Trigonal MgBeCd2Te4 from first principles

MgBeCd2Te4 was derived from MgBeZn2Te4 (P3m1; itself made from ZnTe by substitution) by replacing Zn by Cd.

PBEsol: plane-wave DFT (VASP), gave the structure
HSE06: hybrid DFT (VASP), relaxed for itself
PET-MAD-S 1.6: machine-learned potential, relaxed for itself

Computing times, on virtual CPUs of a shared Intel Xeon server
Method | k-points | One run
PBEsol (VASP) | 7×7×2 | 51 s on 1 CPU
HLE17 (VASP) | 7×7×2 | 13 min on 1 CPU
r2SCAN (VASP) | 7×7×2 | 4.9 min on 1 CPU
r2SCAN0 (VASP) | 4×4×1 | 4.2 min on 2 CPUs
HSE06 (VASP) | 4×4×1 | 3.1 min on 2 CPUs
PET-MAD-S 1.6 | n/a | under 1 s on 1 CPU
One run is the wall time to compute the 8-atom cell from scratch, at fixed geometry with those k-points, plus any analysis of its bands, orbitals and charges, which differs between methods. Semilocal runs correct the energies, forces and stresses of r2SCAN0 (VASP) and HSE06 (VASP) for a coarse k-mesh, and a single run's time leaves them out.

Spin-orbit coupling is left out of the properties listed below, though the crystal holds Te. The HSE06 k-mesh is coarse, which can put its gap about 0.05 eV off.

The crystal is trigonal (P3m1). Its primitive cell in extended XYZ format, in Å:
8
Lattice="4.4075 0 0 -2.2037 3.817 0 0 0 14.7132" pbc="T T T"
Be 2.204 1.272 3.68
Mg 0 2.545 0.203
Cd 0 2.545 7.212
Cd 2.204 1.272 11.092
Te 0 2.545 3
Te 2.204 1.272 6.113
Te 0 2.545 9.996
Te 2.204 1.272 13.878

Mg has 4 Te at 2.75 to 2.80 Å; Be has 4 Te at 2.43 to 2.63 Å; Cd has 4 Te at 2.77 to 2.79 Å.

Property | Method and value
Band gap (eV) | PBEsol gives 1.22, HSE06 gives 2.07
Formation energy (eV/atom) | PBEsol gives −0.409, HSE06 gives −0.597, PET-MAD-S 1.6 gives −0.615
Volume per atom (Å³) | PBEsol gives 30.94, HSE06 gives 31.61, PET-MAD-S 1.6 gives 31.64
Bulk modulus (GPa) | PBEsol gives 42, PET-MAD-S 1.6 gives 40
Harmonic-mean electron mass (m_e) | PBEsol gives 0.118, HSE06 gives 0.148
Harmonic-mean hole mass (m_e) | PBEsol gives 0.30, HSE06 gives 0.36

In PBEsol the gap is direct; the valence edge is mainly Te p; the conduction edge is mainly Te s and Cd s. r2SCAN0 typically makes a semiconductor's gap 0.7 eV too wide. The hybrid r2SCAN0 in the program VASP disagrees on the band gap, giving 3.06 eV.

At 0 K, PBEsol finds no imaginary vibration at the zone centre.